Relaxed structures: Cd2Hg3STe4

A uniaxial stress strained Cd2Hg3STe4 along [010]. Positive strain is tensile. Indices refer to the conventional cell of the ordered crystal (Cm). The atoms and the rest of the lattice relaxed, so that the only stress is the imposed one.

Cd2Hg3STe4 (Cm), relaxed in N12 (VASP):
{"group": "Cm", "cell": {"a": 23.602, "b": 4.546, "c": 6.386, "beta": 105.66}, "sites": [["Cd", "2a", 0.0009, 0, 0.0109], ["Cd", "2a", 0.3897, 0, 0.401], ["Hg", "2a", 0.0975, 0.5, 0.6054], ["Hg", "2a", 0.2105, 0, 0.2162], ["Hg", "2a", 0.3008, 0.5, 0.7694], ["S", "2a", 0.3008, 0, 0.5508], ["Te", "2a", 0.1045, 0, 0.3522], ["Te", "2a", 0.2036, 0.5, 0.9481], ["Te", "2a", 0.3968, 0.5, 0.1483], ["Te", "2a", 0.4949, 0, 0.7477]]}

Cd2Hg3STe4 (Cm), relaxed in PBEsol0+SOC (our DFT code):
{"group": "Cm", "cell": {"a": 23.295, "b": 4.475, "c": 6.304, "beta": 105.67}, "sites": [["Cd", "2a", 0.0016, 0, 0.0129], ["Cd", "2a", 0.3892, 0, 0.4001], ["Hg", "2a", 0.0984, 0.5, 0.6082], ["Hg", "2a", 0.2102, 0, 0.2163], ["Hg", "2a", 0.3, 0.5, 0.7654], ["S", "2a", 0.2997, 0, 0.5524], ["Te", "2a", 0.1055, 0, 0.356], ["Te", "2a", 0.2039, 0.5, 0.9501], ["Te", "2a", 0.3959, 0.5, 0.1433], ["Te", "2a", 0.4955, 0, 0.7454]]}

Cd2Hg3STe4 (Cm), relaxed in LDA (CP2K):
{"group": "Cm", "cell": {"a": 23.306, "b": 4.484, "c": 6.305, "beta": 105.67}, "sites": [["Cd", "2a", 0.0013, 0, 0.0144], ["Cd", "2a", 0.3897, 0, 0.3999], ["Hg", "2a", 0.0975, 0.5, 0.608], ["Hg", "2a", 0.211, 0, 0.217], ["Hg", "2a", 0.3003, 0.5, 0.7622], ["S", "2a", 0.3003, 0, 0.5527], ["Te", "2a", 0.1054, 0, 0.3544], ["Te", "2a", 0.2039, 0.5, 0.9482], ["Te", "2a", 0.3959, 0.5, 0.1452], ["Te", "2a", 0.4946, 0, 0.7479]]}

Cd2Hg3STe4 (Cm), -0.8% uniaxial strain along [010], relaxed in r2SCAN (our DFT code):
{"group": "Cm", "cell": {"a": 23.685, "b": 4.523, "c": 6.44, "beta": 105.74}, "sites": [["Cd", "2a", 0.1106, 0.5, 0.5993], ["Cd", "2a", 0.4984, 0.5, 0.9854], ["Hg", "2a", 0.1997, 0, 0.2328], ["Hg", "2a", 0.2889, 0.5, 0.7838], ["Hg", "2a", 0.403, 0, 0.3929], ["S", "2a", 0.1995, 0.5, 0.4486], ["Te", "2a", 0.0053, 0.5, 0.2531], ["Te", "2a", 0.1036, 0, 0.8546], ["Te", "2a", 0.2965, 0, 0.0529], ["Te", "2a", 0.3946, 0.5, 0.6465]]}

Cd2Hg3STe4 (Cm), -0.8% uniaxial strain along [010], relaxed in PBEsol (our DFT code):
{"group": "Cm", "cell": {"a": 23.447, "b": 4.476, "c": 6.38, "beta": 105.75}, "sites": [["Cd", "2a", 0.0014, 0, 0.0144], ["Cd", "2a", 0.3895, 0, 0.4008], ["Hg", "2a", 0.0975, 0.5, 0.6085], ["Hg", "2a", 0.2106, 0, 0.2166], ["Hg", "2a", 0.3006, 0.5, 0.7656], ["S", "2a", 0.3003, 0, 0.5512], ["Te", "2a", 0.1052, 0, 0.3536], ["Te", "2a", 0.2038, 0.5, 0.9472], ["Te", "2a", 0.3963, 0.5, 0.1453], ["Te", "2a", 0.4947, 0, 0.7468]]}

Cd2Hg3STe4 (Cm), -0.8% uniaxial strain along [010], relaxed in N12 (VASP):
{"group": "Cm", "cell": {"a": 23.603, "b": 4.51, "c": 6.422, "beta": 105.75}, "sites": [["Cd", "2a", 0.001, 0, 0.0118], ["Cd", "2a", 0.3897, 0, 0.4014], ["Hg", "2a", 0.0975, 0.5, 0.6067], ["Hg", "2a", 0.2104, 0, 0.2169], ["Hg", "2a", 0.3009, 0.5, 0.7697], ["S", "2a", 0.3008, 0, 0.5501], ["Te", "2a", 0.1045, 0, 0.3517], ["Te", "2a", 0.2036, 0.5, 0.9474], ["Te", "2a", 0.3968, 0.5, 0.1473], ["Te", "2a", 0.4949, 0, 0.747]]}

Cd2Hg3STe4 (Cm), -0.8% uniaxial strain along [010], relaxed in PBEsol0+SOC (our DFT code):
{"group": "Cm", "cell": {"a": 23.298, "b": 4.44, "c": 6.338, "beta": 105.76}, "sites": [["Cd", "2a", 0.0017, 0, 0.0137], ["Cd", "2a", 0.3893, 0, 0.4006], ["Hg", "2a", 0.0984, 0.5, 0.6093], ["Hg", "2a", 0.2102, 0, 0.2171], ["Hg", "2a", 0.3, 0.5, 0.766], ["S", "2a", 0.2997, 0, 0.5516], ["Te", "2a", 0.1055, 0, 0.3554], ["Te", "2a", 0.2039, 0.5, 0.9493], ["Te", "2a", 0.3959, 0.5, 0.1423], ["Te", "2a", 0.4954, 0, 0.7446]]}

Cd2Hg3STe4 (Cm), -0.8% uniaxial strain along [010], relaxed in LDA (CP2K):
{"group": "Cm", "cell": {"a": 23.31, "b": 4.448, "c": 6.342, "beta": 105.76}, "sites": [["Cd", "2a", 0.0013, 0, 0.0153], ["Cd", "2a", 0.3897, 0, 0.4004], ["Hg", "2a", 0.0975, 0.5, 0.6092], ["Hg", "2a", 0.2109, 0, 0.2178], ["Hg", "2a", 0.3003, 0.5, 0.7629], ["S", "2a", 0.3003, 0, 0.5518], ["Te", "2a", 0.1054, 0, 0.3538], ["Te", "2a", 0.2039, 0.5, 0.9474], ["Te", "2a", 0.3959, 0.5, 0.1442], ["Te", "2a", 0.4946, 0, 0.7472]]}

Cd2Hg3STe4 (Cm), -1.6% uniaxial strain along [010], relaxed in r2SCAN (our DFT code):
{"group": "Cm", "cell": {"a": 23.688, "b": 4.487, "c": 6.476, "beta": 105.83}, "sites": [["Cd", "2a", 0.0017, 0, 0.0155], ["Cd", "2a", 0.3894, 0, 0.4011], ["Hg", "2a", 0.097, 0.5, 0.6085], ["Hg", "2a", 0.211, 0, 0.2171], ["Hg", "2a", 0.3003, 0.5, 0.7677], ["S", "2a", 0.3005, 0, 0.5504], ["Te", "2a", 0.1054, 0, 0.353], ["Te", "2a", 0.2036, 0.5, 0.9463], ["Te", "2a", 0.3964, 0.5, 0.1443], ["Te", "2a", 0.4947, 0, 0.7461]]}

Cd2Hg3STe4 (Cm), -1.6% uniaxial strain along [010], relaxed in PBEsol (our DFT code):
{"group": "Cm", "cell": {"a": 23.451, "b": 4.44, "c": 6.417, "beta": 105.84}, "sites": [["Cd", "2a", 0.0015, 0, 0.0153], ["Cd", "2a", 0.3895, 0, 0.4013], ["Hg", "2a", 0.0975, 0.5, 0.6099], ["Hg", "2a", 0.2105, 0, 0.2174], ["Hg", "2a", 0.3006, 0.5, 0.7662], ["S", "2a", 0.3003, 0, 0.5502], ["Te", "2a", 0.1052, 0, 0.3531], ["Te", "2a", 0.2039, 0.5, 0.9464], ["Te", "2a", 0.3963, 0.5, 0.1442], ["Te", "2a", 0.4947, 0, 0.7459]]}

Cd2Hg3STe4 (Cm), -1.6% uniaxial strain along [010], relaxed in N12 (VASP):
{"group": "Cm", "cell": {"a": 23.608, "b": 4.473, "c": 6.456, "beta": 105.83}, "sites": [["Cd", "2a", 0.001, 0, 0.0127], ["Cd", "2a", 0.3897, 0, 0.4019], ["Hg", "2a", 0.0976, 0.5, 0.608], ["Hg", "2a", 0.2103, 0, 0.2177], ["Hg", "2a", 0.3008, 0.5, 0.7699], ["S", "2a", 0.3008, 0, 0.5492], ["Te", "2a", 0.1045, 0, 0.3512], ["Te", "2a", 0.2037, 0.5, 0.9468], ["Te", "2a", 0.3967, 0.5, 0.1463], ["Te", "2a", 0.4949, 0, 0.7463]]}

Cd2Hg3STe4 (Cm), -1.6% uniaxial strain along [010], relaxed in PBEsol0+SOC (our DFT code):
{"group": "Cm", "cell": {"a": 23.301, "b": 4.404, "c": 6.371, "beta": 105.84}, "sites": [["Cd", "2a", 0.0018, 0, 0.0146], ["Cd", "2a", 0.3893, 0, 0.4012], ["Hg", "2a", 0.0983, 0.5, 0.6102], ["Hg", "2a", 0.2101, 0, 0.218], ["Hg", "2a", 0.3, 0.5, 0.7669], ["S", "2a", 0.2998, 0, 0.5509], ["Te", "2a", 0.1055, 0, 0.3547], ["Te", "2a", 0.2039, 0.5, 0.9486], ["Te", "2a", 0.3959, 0.5, 0.1413], ["Te", "2a", 0.4954, 0, 0.7437]]}

Cd2Hg3STe4 (Cm), -1.6% uniaxial strain along [010], relaxed in LDA (CP2K):
{"group": "Cm", "cell": {"a": 23.316, "b": 4.412, "c": 6.378, "beta": 105.85}, "sites": [["Cd", "2a", 0.0014, 0, 0.0162], ["Cd", "2a", 0.3897, 0, 0.401], ["Hg", "2a", 0.0975, 0.5, 0.6104], ["Hg", "2a", 0.2109, 0, 0.2187], ["Hg", "2a", 0.3003, 0.5, 0.7636], ["S", "2a", 0.3003, 0, 0.5508], ["Te", "2a", 0.1054, 0, 0.3532], ["Te", "2a", 0.204, 0.5, 0.9466], ["Te", "2a", 0.3959, 0.5, 0.1432], ["Te", "2a", 0.4946, 0, 0.7464]]}

Cd2Hg3STe4 (Cm), -2.4% uniaxial strain along [010], relaxed in r2SCAN (our DFT code):
{"group": "Cm", "cell": {"a": 23.693, "b": 4.45, "c": 6.513, "beta": 105.92}, "sites": [["Cd", "2a", 0.0017, 0, 0.0162], ["Cd", "2a", 0.3894, 0, 0.4015], ["Hg", "2a", 0.0971, 0.5, 0.61], ["Hg", "2a", 0.2108, 0, 0.2181], ["Hg", "2a", 0.3003, 0.5, 0.7682], ["S", "2a", 0.3005, 0, 0.5494], ["Te", "2a", 0.1054, 0, 0.3524], ["Te", "2a", 0.2037, 0.5, 0.9456], ["Te", "2a", 0.3964, 0.5, 0.1433], ["Te", "2a", 0.4947, 0, 0.7452]]}

Cd2Hg3STe4 (Cm), -2.4% uniaxial strain along [010], relaxed in PBEsol (our DFT code):
{"group": "Cm", "cell": {"a": 23.457, "b": 4.404, "c": 6.452, "beta": 105.93}, "sites": [["Cd", "2a", 0.1104, 0.5, 0.5981], ["Cd", "2a", 0.4985, 0.5, 0.9838], ["Hg", "2a", 0.1995, 0, 0.2333], ["Hg", "2a", 0.2896, 0.5, 0.7816], ["Hg", "2a", 0.4025, 0, 0.3888], ["S", "2a", 0.1996, 0.5, 0.4508], ["Te", "2a", 0.0053, 0.5, 0.2549], ["Te", "2a", 0.1037, 0, 0.8569], ["Te", "2a", 0.2961, 0, 0.0543], ["Te", "2a", 0.3948, 0.5, 0.6476]]}

Cd2Hg3STe4 (Cm), -2.4% uniaxial strain along [010], relaxed in N12 (VASP):
{"group": "Cm", "cell": {"a": 23.611, "b": 4.437, "c": 6.49, "beta": 105.91}, "sites": [["Cd", "2a", 0.0011, 0, 0.0136], ["Cd", "2a", 0.3897, 0, 0.4022], ["Hg", "2a", 0.0975, 0.5, 0.6094], ["Hg", "2a", 0.2102, 0, 0.2185], ["Hg", "2a", 0.3009, 0.5, 0.7704], ["S", "2a", 0.3008, 0, 0.5484], ["Te", "2a", 0.1045, 0, 0.3508], ["Te", "2a", 0.2038, 0.5, 0.9461], ["Te", "2a", 0.3968, 0.5, 0.1453], ["Te", "2a", 0.4948, 0, 0.7454]]}

Cd2Hg3STe4 (Cm), -2.4% uniaxial strain along [010], relaxed in PBEsol0+SOC (our DFT code):
{"group": "Cm", "cell": {"a": 23.304, "b": 4.368, "c": 6.403, "beta": 105.91}, "sites": [["Cd", "2a", 0.0019, 0, 0.0156], ["Cd", "2a", 0.3893, 0, 0.4016], ["Hg", "2a", 0.0981, 0.5, 0.6109], ["Hg", "2a", 0.2102, 0, 0.2188], ["Hg", "2a", 0.2999, 0.5, 0.7679], ["S", "2a", 0.2998, 0, 0.5502], ["Te", "2a", 0.1057, 0, 0.3542], ["Te", "2a", 0.2038, 0.5, 0.9477], ["Te", "2a", 0.3959, 0.5, 0.1402], ["Te", "2a", 0.4953, 0, 0.7429]]}

Cd2Hg3STe4 (Cm), -2.4% uniaxial strain along [010], relaxed in LDA (CP2K):
{"group": "Cm", "cell": {"a": 23.323, "b": 4.376, "c": 6.413, "beta": 105.93}, "sites": [["Cd", "2a", 0.0014, 0, 0.0171], ["Cd", "2a", 0.3898, 0, 0.4014], ["Hg", "2a", 0.0975, 0.5, 0.6117], ["Hg", "2a", 0.2108, 0, 0.2195], ["Hg", "2a", 0.3003, 0.5, 0.7643], ["S", "2a", 0.3003, 0, 0.5499], ["Te", "2a", 0.1054, 0, 0.3526], ["Te", "2a", 0.204, 0.5, 0.9458], ["Te", "2a", 0.3959, 0.5, 0.1422], ["Te", "2a", 0.4945, 0, 0.7455]]}

Cd2Hg3STe4 (Cm), -2.4% uniaxial strain along [010], other dimensions held, relaxed in r2SCAN (our DFT code):
{"group": "Cm", "cell": {"a": 23.683, "b": 4.45, "c": 6.402, "beta": 105.64}, "sites": [["Cd", "2a", 0.0019, 0, 0.0176], ["Cd", "2a", 0.3893, 0, 0.4017], ["Hg", "2a", 0.0966, 0.5, 0.6093], ["Hg", "2a", 0.2114, 0, 0.2179], ["Hg", "2a", 0.3002, 0.5, 0.7681], ["S", "2a", 0.3006, 0, 0.5506], ["Te", "2a", 0.1058, 0, 0.352], ["Te", "2a", 0.2034, 0.5, 0.9446], ["Te", "2a", 0.3964, 0.5, 0.1431], ["Te", "2a", 0.4944, 0, 0.7451]]}

Cd2Hg3STe4 (Cm), -2.4% uniaxial strain along [010], other dimensions held, relaxed in PBEsol (our DFT code):
{"group": "Cm", "cell": {"a": 23.444, "b": 4.404, "c": 6.344, "beta": 105.66}, "sites": [["Cd", "2a", 0.1106, 0.5, 0.598], ["Cd", "2a", 0.4983, 0.5, 0.9825], ["Hg", "2a", 0.1995, 0, 0.2333], ["Hg", "2a", 0.289, 0.5, 0.7817], ["Hg", "2a", 0.403, 0, 0.3896], ["S", "2a", 0.1996, 0.5, 0.4496], ["Te", "2a", 0.0056, 0.5, 0.255], ["Te", "2a", 0.1036, 0, 0.8569], ["Te", "2a", 0.2964, 0, 0.0554], ["Te", "2a", 0.3944, 0.5, 0.6481]]}

Cd2Hg3STe4 (Cm), -2.4% uniaxial strain along [010], other dimensions held, relaxed in N12 (VASP):
{"group": "Cm", "cell": {"a": 23.602, "b": 4.437, "c": 6.387, "beta": 105.66}, "sites": [["Cd", "2a", 0.0013, 0, 0.0143], ["Cd", "2a", 0.3895, 0, 0.4023], ["Hg", "2a", 0.0973, 0.5, 0.6093], ["Hg", "2a", 0.2105, 0, 0.2185], ["Hg", "2a", 0.3009, 0.5, 0.7703], ["S", "2a", 0.3007, 0, 0.5494], ["Te", "2a", 0.1047, 0, 0.3504], ["Te", "2a", 0.2036, 0.5, 0.9454], ["Te", "2a", 0.3969, 0.5, 0.1453], ["Te", "2a", 0.4946, 0, 0.745]]}

Cd2Hg3STe4 (Cm), -2.4% uniaxial strain along [010], other dimensions held, relaxed in PBEsol0+SOC (our DFT code):
{"group": "Cm", "cell": {"a": 23.295, "b": 4.368, "c": 6.304, "beta": 105.67}, "sites": [["Cd", "2a", 0.0019, 0, 0.0166], ["Cd", "2a", 0.3893, 0, 0.4018], ["Hg", "2a", 0.0981, 0.5, 0.6118], ["Hg", "2a", 0.2103, 0, 0.2189], ["Hg", "2a", 0.2999, 0.5, 0.7667], ["S", "2a", 0.2998, 0, 0.5506], ["Te", "2a", 0.1057, 0, 0.3537], ["Te", "2a", 0.2038, 0.5, 0.947], ["Te", "2a", 0.3959, 0.5, 0.1401], ["Te", "2a", 0.4952, 0, 0.7428]]}

Cd2Hg3STe4 (Cm), -2.4% uniaxial strain along [010], other dimensions held, relaxed in LDA (CP2K):
{"group": "Cm", "cell": {"a": 23.306, "b": 4.376, "c": 6.305, "beta": 105.67}, "sites": [["Cd", "2a", 0.0016, 0, 0.0183], ["Cd", "2a", 0.3896, 0, 0.4016], ["Hg", "2a", 0.0971, 0.5, 0.6111], ["Hg", "2a", 0.2113, 0, 0.2195], ["Hg", "2a", 0.3002, 0.5, 0.7641], ["S", "2a", 0.3004, 0, 0.551], ["Te", "2a", 0.1058, 0, 0.3521], ["Te", "2a", 0.2037, 0.5, 0.9447], ["Te", "2a", 0.396, 0.5, 0.1421], ["Te", "2a", 0.4943, 0, 0.7454]]}
